Ho3Co3Ga (Cmcm)

The starting structure is that of Pr3Co3Ga (Cmcm), with Pr replaced by Ho.

VASP relaxed the atoms and the lattice in PBE, with PBE PAW potentials (Co, Ga_d, Ho_3), a 520 eV cutoff, Gaussian smearing of 0.1 eV and 7×7×2 k-points along the computed cell's own vectors. The spins are collinear and spin–orbit coupling is left out, so no moment has an orbital part. An atom's moment is the part within a sphere round it, so the atoms' moments needn't add up to the cell's. In a test, a search of spin orders like the one below ended with antiparallel spins for three in four known antiferromagnets, and with parallel ones for seven in eight ferromagnets.

Computing times, on virtual CPUs of a shared server
Method | k-points | Work | Runs | Total CPU time
PBE (VASP) | 7×7×2 | 1 cell of 14 atoms, relaxed | 7 | 27 h
A total includes any relaxation, mostly from another method's geometry, and further runs for band edges, spin states, other properties or references, whose cells and meshes can differ.

The 4f electrons of Ho are frozen in the core, as in Ho³⁺, so no computed moment includes theirs. By Hund's rules the free ion has 10 μB, from spin and orbit together, and a crystal's field can lower that. The PBE formation energy is against the pure elements, each relaxed by the same method, and has no fitted corrections. In a test on known compounds, such values lay typically 0.05 eV per atom from measured enthalpies, and over 0.18 in one case of ten. It doesn't show whether the crystal is stable against other compounds.

The crystal is orthorhombic (Cmcm). Its 14-atom cell in POSCAR format:
Ho3Co3Ga
1.0
2.0265 -4.9796 0
2.0265 4.9796 0
0 0 12.8108
Co Ga Ho
6 2 6
Direct
0.0838 0.9162 0.4053
0.9162 0.0838 0.5947
0.0838 0.9162 0.0947
0.9162 0.0838 0.9053
0.2074 0.7926 0.25
0.7926 0.2074 0.75
0.5 0.5 0.5
0.5 0.5 0
0.7937 0.2063 0.3957
0.2063 0.7937 0.6043
0.7937 0.2063 0.1043
0.2063 0.7937 0.8957
0.5068 0.4932 0.25
0.4932 0.5068 0.75

Spin moments in μB, without the 4f electrons of Ho, in the same order of atoms:
PBE: 0.00 0.00 0.00 0.00 0.01 0.01 0.00 0.00 0.00 0.00 0.00 0.00 0.00 0.00

Property | Method and value
Net spin moment of the 14-atom cell, without the 4f electrons of Ho | PBE gives 0.03 μB
Formation energy | PBE gives −0.369 eV/atom
Volume | PBE gives 18.47 Å³ per atom

In PBE the state given has no atom with a moment of 0.1 μB or more, and no gap or one of under 0.1 eV. Its spins started with sizes of 2.5 μB on Co. The crystal was first relaxed from a start with parallel spins, and two other patterns of signs were then tried at that geometry. The first state is the one given. The nearest other had antiparallel spins that cancel, and lay within 1 meV per atom of Co of it, above or below. So small a difference leaves the true order open. The relaxation kept the symmetry of the atoms and their starting spins. Any distortions of under 0.02 Å were then averaged out.